Relaxed structures: MnZnSnO4

In MnZnSnO4, one Sn atom in 4 was replaced by In, Sb or Pb. All runs used one cell of 28 atoms, in which the atoms and the lattice relaxed.

MnZnSnO4 (Imma), spin-polarized, relaxed in PBEsol:
{"group": "Imma", "cell": {"a": 5.979, "b": 6.302, "c": 8.867}, "sites": [["Mn", "4c", 0.25, 0.25, 0.25], ["O", "8h", 0, 0.0136, 0.233], ["O", "8i", 0.2357, 0.25, 0.0007], ["Sn", "4a", 0, 0, 0], ["Zn", "4e", 0, 0.25, 0.6437]]}

MnZnSnO4 (Imma), spin-polarized, relaxed in HSE06:
{"group": "Imma", "cell": {"a": 6.067, "b": 6.294, "c": 8.842}, "sites": [["Mn", "4c", 0.25, 0.25, 0.25], ["O", "8h", 0, 0.0093, 0.2296], ["O", "8i", 0.2305, 0.25, 0.9992], ["Sn", "4a", 0, 0, 0], ["Zn", "4e", 0, 0.25, 0.643]]}

In substituting for Sn in MnZnSnO4 (Imma), 1 in 4, spin-polarized, relaxed in PBEsol:
28
Lattice="-5.9449 0.0003 0 0.0002 -6.2565 0.0239 -0.0001 -0.0334 8.9012" pbc="T T T"
O -4.512 -1.508 0.024
O -1.438 -1.509 0.023
Zn -2.974 -4.75 1.256
O -0.004 -0.119 2.095
O -0.004 -2.99 2.186
Mn -4.469 -1.6 2.203
Mn -1.479 -1.6 2.204
O -2.972 -3.053 2.374
O -2.972 -0.161 2.374
Zn -0.003 -4.693 3.19
Sn -2.975 -0.02 4.446
O -4.372 -4.715 4.462
O -1.577 -4.715 4.464
Sn -2.974 -3.148 4.458
O -4.372 -1.581 4.452
O -1.577 -1.581 4.453
Zn -0.002 -1.605 5.726
O -2.974 -6.135 6.541
O -2.975 -3.244 6.541
Mn -4.469 -4.697 6.712
Mn -1.479 -4.697 6.712
O -0.002 -3.308 6.73
O -0.002 -6.179 6.82
Zn -2.975 -1.547 7.66
O -4.512 -4.789 8.892
O -1.437 -4.789 8.891
In -0.002 -3.165 8.908
Sn -0.003 -0.037 8.896

Sb substituting for Sn in MnZnSnO4 (Imma), 1 in 4, spin-polarized, relaxed in PBEsol:
28
Lattice="-5.9843 0.0002 -0.0001 0.0002 -6.3324 0.0206 0 -0.0288 8.8806" pbc="T T T"
Sb 0 -3.166 0.01
O -4.508 -1.468 0.048
O -1.476 -1.468 0.047
Sn 0 0 0
Zn -2.992 -4.824 1.274
O -0.001 -0.086 2.098
Mn -4.495 -1.595 2.227
Mn -1.489 -1.595 2.227
O 0 -2.995 2.269
O -2.991 -3.099 2.374
O -2.992 -0.154 2.387
Zn 0 -4.742 3.208
O -4.382 -1.591 4.446
O -1.602 -1.591 4.446
Sn -2.992 -0.014 4.44
O -4.382 -4.77 4.455
O -1.602 -4.77 4.455
Sn -2.992 -3.18 4.451
Zn 0 -1.62 5.693
O -2.992 -6.207 6.514
O -2.993 -3.262 6.527
O 0 -3.367 6.632
Mn -4.495 -4.766 6.674
Mn -1.489 -4.766 6.674
O 0.001 -6.275 6.803
Zn -2.992 -1.537 7.627
O -4.508 -4.893 8.854
O -1.476 -4.893 8.853

Sb substituting for Sn in MnZnSnO4 (Imma), 1 in 4, spin-polarized, relaxed in HSE06 (doubtful: the cell's symmetry or starting geometry may have kept it from a lower structure):
28
Lattice="-6.1101 0.0001 0.0001 0.0001 -6.3239 -0.0069 -0.0002 0.0097 8.8626" pbc="T T T"
O -4.722 -4.709 0.006
O -1.388 -4.709 0.006
Sb 0 -3.162 -0.003
Sn 0 0 0
Zn -3.055 -4.725 1.281
O -0.001 -3.11 2.012
O 0 -0.063 2.04
Mn -4.577 -1.563 2.229
Mn -1.533 -1.563 2.229
O -3.055 -3.083 2.39
O -3.055 -0.052 2.389
Zn 0 -4.755 3.183
O -4.458 -4.738 4.42
O -1.652 -4.738 4.421
Sn -3.055 -3.157 4.428
O -4.458 -1.576 4.435
O -1.653 -1.576 4.435
Sn -3.055 0.005 4.431
Zn 0 -1.559 5.672
O -3.055 -6.263 6.466
O -3.055 -3.231 6.465
Mn -4.577 -4.751 6.627
Mn -1.533 -4.751 6.627
O 0 -6.251 6.816
O 0 -3.204 6.843
Zn -3.055 -1.589 7.575
O -4.722 -1.605 8.85
O -1.388 -1.605 8.85

Pb substituting for Sn in MnZnSnO4 (Imma), 1 in 4, spin-polarized, relaxed in HSE06 (doubtful):
28
Lattice="-6.175 0.0706 -0.0447 0.0746 -6.4124 0.0014 0.0633 -0.0013 8.657" pbc="T T T"
Pb 0.037 -3.206 0.001
Sn 0 0 0
O -1.511 -1.374 0.061
O -4.598 -1.317 0.256
Zn -3.04 -4.896 1.081
O 0.014 -6.325 2.068
Mn -1.486 -1.589 2.143
Mn -4.604 -1.487 2.192
O -2.936 -3.216 2.284
O -3.191 -0.135 2.298
O -5.932 -2.805 2.372
Zn -6.009 -4.64 3.144
O -4.438 -1.544 4.188
O -4.345 -4.796 4.302
Sn -3.019 -3.172 4.307
O -1.693 -1.547 4.312
Sn -3.056 0.035 4.306
O -1.599 -4.799 4.425
Zn -0.028 -1.703 5.47
O -0.105 -3.538 6.242
O -2.846 -6.208 6.316
O -3.101 -3.127 6.329
Mn -1.433 -4.856 6.422
Mn -4.551 -4.754 6.471
O -6.051 -0.018 6.545
Zn -2.997 -1.447 7.532
O -1.439 -5.027 8.357
O -4.526 -4.969 8.552
